Relaxed structures: BaCdIn3

A uniaxial stress strained BaCdIn3 along [100]. Positive strain is tensile. The atoms and the rest of the lattice relaxed, so that the only stress is the imposed one.

BaCdIn3 (I-4m2), relaxed in r2SCAN:
{"group": "I-4m2", "cell": {"a": 4.878, "c": 12.372}, "sites": [["Ba", "2a", 0, 0, 0], ["Cd", "2d", 0, 0.5, 0.75], ["In", "2c", 0, 0.5, 0.25], ["In", "4e", 0, 0, 0.3846]]}

BaCdIn3 (I-4m2), relaxed in HISS:
{"group": "I-4m2", "cell": {"a": 4.857, "c": 12.384}, "sites": [["Ba", "2a", 0, 0, 0], ["Cd", "2d", 0, 0.5, 0.75], ["In", "2c", 0, 0.5, 0.25], ["In", "4e", 0, 0, 0.3853]]}

BaCdIn3 (I-4m2), -2% uniaxial strain along [100], relaxed in r2SCAN:
{"group": "Imm2", "cell": {"a": 4.78, "b": 4.892, "c": 12.45}, "sites": [["Ba", "2a", 0, 0, 0.0001], ["Cd", "2b", 0, 0.5, 0.2517], ["In", "2a", 0, 0, 0.3849], ["In", "2a", 0, 0, 0.6147], ["In", "2b", 0, 0.5, 0.7486]]}

BaCdIn3 (I-4m2), -2% uniaxial strain along [100], relaxed in PBEsol:
{"group": "Imm2", "cell": {"a": 4.717, "b": 4.829, "c": 12.314}, "sites": [["Ba", "2a", 0, 0, 0.0001], ["Cd", "2b", 0, 0.5, 0.2519], ["In", "2a", 0, 0, 0.3854], ["In", "2a", 0, 0, 0.6143], ["In", "2b", 0, 0.5, 0.7483]]}

BaCdIn3 (I-4m2), -2% uniaxial strain along [100], relaxed in HISS:
{"group": "Imm2", "cell": {"a": 4.76, "b": 4.871, "c": 12.449}, "sites": [["Ba", "2a", 0, 0, 0.0004], ["Cd", "2b", 0, 0.5, 0.2515], ["In", "2a", 0, 0, 0.3856], ["In", "2a", 0, 0, 0.6139], ["In", "2b", 0, 0.5, 0.7486]]}

BaCdIn3 (I-4m2), -2% uniaxial strain along [100], relaxed in HSE06:
{"group": "Imm2", "cell": {"a": 4.783, "b": 4.894, "c": 12.493}, "sites": [["Ba", "2a", 0, 0, 0.0003], ["Cd", "2b", 0, 0.5, 0.2516], ["In", "2a", 0, 0, 0.3855], ["In", "2a", 0, 0, 0.614], ["In", "2b", 0, 0.5, 0.7485]]}

BaCdIn3 (I-4m2), -1% uniaxial strain along [100], relaxed in r2SCAN:
{"group": "Imm2", "cell": {"a": 4.829, "b": 4.884, "c": 12.413}, "sites": [["Ba", "2a", 0, 0, 0.0001], ["Cd", "2b", 0, 0.5, 0.2508], ["In", "2a", 0, 0, 0.3848], ["In", "2a", 0, 0, 0.615], ["In", "2b", 0, 0.5, 0.7493]]}

BaCdIn3 (I-4m2), -1% uniaxial strain along [100], relaxed in PBEsol:
{"group": "Imm2", "cell": {"a": 4.765, "b": 4.82, "c": 12.274}, "sites": [["Ba", "2a", 0, 0, 0.0001], ["Cd", "2b", 0, 0.5, 0.251], ["In", "2a", 0, 0, 0.3852], ["In", "2a", 0, 0, 0.6147], ["In", "2b", 0, 0.5, 0.7491]]}

BaCdIn3 (I-4m2), -1% uniaxial strain along [100], relaxed in HISS:
{"group": "Imm2", "cell": {"a": 4.808, "b": 4.863, "c": 12.418}, "sites": [["Ba", "2a", 0, 0, 0.0002], ["Cd", "2b", 0, 0.5, 0.2507], ["In", "2a", 0, 0, 0.3854], ["In", "2a", 0, 0, 0.6143], ["In", "2b", 0, 0.5, 0.7494]]}

BaCdIn3 (I-4m2), -1% uniaxial strain along [100], relaxed in HSE06:
{"group": "Imm2", "cell": {"a": 4.832, "b": 4.887, "c": 12.459}, "sites": [["Ba", "2a", 0, 0, 0.0002], ["Cd", "2b", 0, 0.5, 0.2507], ["In", "2a", 0, 0, 0.3854], ["In", "2a", 0, 0, 0.6144], ["In", "2b", 0, 0.5, 0.7493]]}

BaCdIn3 (I-4m2), +1% uniaxial strain along [100], relaxed in r2SCAN:
{"group": "Imm2", "cell": {"a": 4.874, "b": 4.927, "c": 12.321}, "sites": [["Ba", "2a", 0, 0, 0.0001], ["Cd", "2b", 0, 0.5, 0.2508], ["In", "2a", 0, 0, 0.3841], ["In", "2a", 0, 0, 0.6157], ["In", "2b", 0, 0.5, 0.7493]]}

BaCdIn3 (I-4m2), +1% uniaxial strain along [100], relaxed in PBEsol:
{"group": "Imm2", "cell": {"a": 4.811, "b": 4.861, "c": 12.17}, "sites": [["Ba", "2a", 0, 0, 0.0001], ["Cd", "2b", 0, 0.5, 0.251], ["In", "2a", 0, 0, 0.3843], ["In", "2a", 0, 0, 0.6155], ["In", "2b", 0, 0.5, 0.7491]]}

BaCdIn3 (I-4m2), +1% uniaxial strain along [100], relaxed in HISS:
{"group": "Imm2", "cell": {"a": 4.852, "b": 4.905, "c": 12.35}, "sites": [["Ba", "2a", 0, 0, 0.0002], ["Cd", "2b", 0, 0.5, 0.2507], ["In", "2a", 0, 0, 0.3849], ["In", "2a", 0, 0, 0.6149], ["In", "2b", 0, 0.5, 0.7494]]}

BaCdIn3 (I-4m2), +1% uniaxial strain along [100], relaxed in HSE06:
{"group": "Imm2", "cell": {"a": 4.878, "b": 4.93, "c": 12.383}, "sites": [["Ba", "2a", 0, 0, 0.0002], ["Cd", "2b", 0, 0.5, 0.2507], ["In", "2a", 0, 0, 0.3847], ["In", "2a", 0, 0, 0.615], ["In", "2b", 0, 0.5, 0.7494]]}

BaCdIn3 (I-4m2), +2% uniaxial strain along [100], relaxed in r2SCAN:
{"group": "Imm2", "cell": {"a": 4.875, "b": 4.975, "c": 12.253}, "sites": [["Ba", "2a", 0, 0, 0.0002], ["Cd", "2b", 0, 0.5, 0.2516], ["In", "2a", 0, 0, 0.3834], ["In", "2a", 0, 0, 0.6162], ["In", "2b", 0, 0.5, 0.7485]]}

BaCdIn3 (I-4m2), +2% uniaxial strain along [100], relaxed in HISS:
{"group": "Imm2", "cell": {"a": 4.848, "b": 4.954, "c": 12.313}, "sites": [["Ba", "2a", 0, 0, 0.0004], ["Cd", "2b", 0, 0.5, 0.2513], ["In", "2a", 0, 0, 0.3844], ["In", "2a", 0, 0, 0.6151], ["In", "2b", 0, 0.5, 0.7488]]}

BaCdIn3 (I-4m2), +2% uniaxial strain along [100], relaxed in HSE06:
{"group": "Imm2", "cell": {"a": 4.876, "b": 4.979, "c": 12.341}, "sites": [["Ba", "2a", 0, 0, 0.0004], ["Cd", "2b", 0, 0.5, 0.2513], ["In", "2a", 0, 0, 0.3843], ["In", "2a", 0, 0, 0.6153], ["In", "2b", 0, 0.5, 0.7488]]}

BaCdIn3 (I-4m2), +2% uniaxial strain along [100], other dimensions held, relaxed in r2SCAN:
{"group": "Imm2", "cell": {"a": 4.878, "b": 4.975, "c": 12.369}, "sites": [["Ba", "2a", 0, 0, 0.0002], ["Cd", "2b", 0, 0.5, 0.2515], ["In", "2a", 0, 0, 0.3837], ["In", "2a", 0, 0, 0.6159], ["In", "2b", 0, 0.5, 0.7487]]}

BaCdIn3 (I-4m2), +2% uniaxial strain along [100], other dimensions held, relaxed in PBEsol:
{"group": "Imm2", "cell": {"a": 4.813, "b": 4.91, "c": 12.229}, "sites": [["Ba", "2a", 0, 0, 0.0001], ["Cd", "2b", 0, 0.5, 0.2518], ["In", "2a", 0, 0, 0.384], ["In", "2a", 0, 0, 0.6157], ["In", "2b", 0, 0.5, 0.7484]]}

BaCdIn3 (I-4m2), +2% uniaxial strain along [100], other dimensions held, relaxed in HISS:
{"group": "Imm2", "cell": {"a": 4.857, "b": 4.954, "c": 12.386}, "sites": [["Ba", "2a", 0, 0, 0.0004], ["Cd", "2b", 0, 0.5, 0.2511], ["In", "2a", 0, 0, 0.3846], ["In", "2a", 0, 0, 0.615], ["In", "2b", 0, 0.5, 0.7489]]}

BaCdIn3 (I-4m2), +2% uniaxial strain along [100], other dimensions held, relaxed in HSE06:
{"group": "Imm2", "cell": {"a": 4.881, "b": 4.979, "c": 12.422}, "sites": [["Ba", "2a", 0, 0, 0.0003], ["Cd", "2b", 0, 0.5, 0.2512], ["In", "2a", 0, 0, 0.3845], ["In", "2a", 0, 0, 0.6151], ["In", "2b", 0, 0.5, 0.7489]]}
